Relaxed structures: Nb3Ge

One point defect at a time was put into Nb3Ge: Nb vacancy; H interstitial. The perfect cell has 32 atoms. Its lattice was held, and the atoms relaxed.

A neutral H interstitial in Nb3Ge (Pm-3n), 32-atom cell, relaxed in PBEsol (GPAW):
{"group": "I-4m2", "cell": {"a": 10.198, "c": 10.198}, "sites": [["Ge", "8i", 0, 0.249, 0.6241], ["Ge", "8i", 0, 0.2491, 0.1262], ["H", "2d", 0, 0.5, 0.75], ["Nb", "8g", 0.2493, 0.2493, 0], ["Nb", "8h", 0.2498, 0.2502, 0.75], ["Nb", "8i", 0, 0.1247, 0.8743], ["Nb", "8i", 0, 0.1252, 0.3747], ["Nb", "8i", 0, 0.3713, 0.8814], ["Nb", "8i", 0, 0.3756, 0.3747]]}
